Relaxed structures: Ba2LaCu3O7

Hydrostatic pressure was applied to Ba2LaCu3O7. The atoms and the lattice relaxed at each pressure.

Ba2LaCu3O7 (Pmmm), at 2.5 GPa, relaxed in r2SCAN (VASP):
{"group": "Pmmm", "cell": {"a": 3.86, "b": 3.907, "c": 11.653}, "sites": [["Ba", "2q", 0, 0, 0.1783], ["Cu", "1f", 0.5, 0.5, 0], ["Cu", "2t", 0.5, 0.5, 0.3429], ["La", "1c", 0, 0, 0.5], ["O", "1b", 0.5, 0, 0], ["O", "2r", 0, 0.5, 0.3654], ["O", "2s", 0.5, 0, 0.3654], ["O", "2t", 0.5, 0.5, 0.1586]]}

Ba2LaCu3O7 (Pmmm), at 2.5 GPa, relaxed in PBEsol (VASP):
{"group": "Pmmm", "cell": {"a": 3.836, "b": 3.888, "c": 11.53}, "sites": [["Ba", "2q", 0, 0, 0.1785], ["Cu", "1f", 0.5, 0.5, 0], ["Cu", "2t", 0.5, 0.5, 0.3421], ["La", "1c", 0, 0, 0.5], ["O", "1b", 0.5, 0, 0], ["O", "2r", 0, 0.5, 0.3653], ["O", "2s", 0.5, 0, 0.3651], ["O", "2t", 0.5, 0.5, 0.16]]}

Ba2LaCu3O7 (Pmmm), at 5 GPa, relaxed in r2SCAN (VASP):
{"group": "Pmmm", "cell": {"a": 3.841, "b": 3.888, "c": 11.56}, "sites": [["Ba", "2q", 0, 0, 0.1781], ["Cu", "1f", 0.5, 0.5, 0], ["Cu", "2t", 0.5, 0.5, 0.343], ["La", "1c", 0, 0, 0.5], ["O", "1b", 0.5, 0, 0], ["O", "2r", 0, 0.5, 0.3649], ["O", "2s", 0.5, 0, 0.3649], ["O", "2t", 0.5, 0.5, 0.1593]]}

Ba2LaCu3O7 (Pmmm), at 5 GPa, relaxed in PBEsol (VASP):
{"group": "Pmmm", "cell": {"a": 3.817, "b": 3.87, "c": 11.441}, "sites": [["Ba", "2q", 0, 0, 0.1783], ["Cu", "1f", 0.5, 0.5, 0], ["Cu", "2t", 0.5, 0.5, 0.3423], ["La", "1c", 0, 0, 0.5], ["O", "1b", 0.5, 0, 0], ["O", "2r", 0, 0.5, 0.3648], ["O", "2s", 0.5, 0, 0.3646], ["O", "2t", 0.5, 0.5, 0.1606]]}

Ba2LaCu3O7 (Pmmm), at 7.5 GPa, relaxed in r2SCAN (VASP):
{"group": "Pmmm", "cell": {"a": 3.824, "b": 3.871, "c": 11.474}, "sites": [["Ba", "2q", 0, 0, 0.1779], ["Cu", "1f", 0.5, 0.5, 0], ["Cu", "2t", 0.5, 0.5, 0.3433], ["La", "1c", 0, 0, 0.5], ["O", "1b", 0.5, 0, 0], ["O", "2r", 0, 0.5, 0.3644], ["O", "2s", 0.5, 0, 0.3645], ["O", "2t", 0.5, 0.5, 0.1599]]}

Ba2LaCu3O7 (Pmmm), at 7.5 GPa, relaxed in PBEsol (VASP):
{"group": "Pmmm", "cell": {"a": 3.799, "b": 3.853, "c": 11.361}, "sites": [["Ba", "2q", 0, 0, 0.1781], ["Cu", "1f", 0.5, 0.5, 0], ["Cu", "2t", 0.5, 0.5, 0.3428], ["La", "1c", 0, 0, 0.5], ["O", "1b", 0.5, 0, 0], ["O", "2r", 0, 0.5, 0.3644], ["O", "2s", 0.5, 0, 0.3642], ["O", "2t", 0.5, 0.5, 0.1611]]}

Ba2LaCu3O7 (Pmmm), at 10 GPa, relaxed in r2SCAN (VASP):
{"group": "Pmmm", "cell": {"a": 3.808, "b": 3.855, "c": 11.395}, "sites": [["Ba", "2q", 0, 0, 0.1777], ["Cu", "1f", 0.5, 0.5, 0], ["Cu", "2t", 0.5, 0.5, 0.3436], ["La", "1c", 0, 0, 0.5], ["O", "1b", 0.5, 0, 0], ["O", "2r", 0, 0.5, 0.364], ["O", "2s", 0.5, 0, 0.3641], ["O", "2t", 0.5, 0.5, 0.1605]]}

Ba2LaCu3O7 (Pmmm), at 10 GPa, relaxed in PBEsol (VASP):
{"group": "Pmmm", "cell": {"a": 3.784, "b": 3.837, "c": 11.282}, "sites": [["Ba", "2q", 0, 0, 0.1779], ["Cu", "1f", 0.5, 0.5, 0], ["Cu", "2t", 0.5, 0.5, 0.3433], ["La", "1c", 0, 0, 0.5], ["O", "1b", 0.5, 0, 0], ["O", "2r", 0, 0.5, 0.3639], ["O", "2s", 0.5, 0, 0.3638], ["O", "2t", 0.5, 0.5, 0.1617]]}
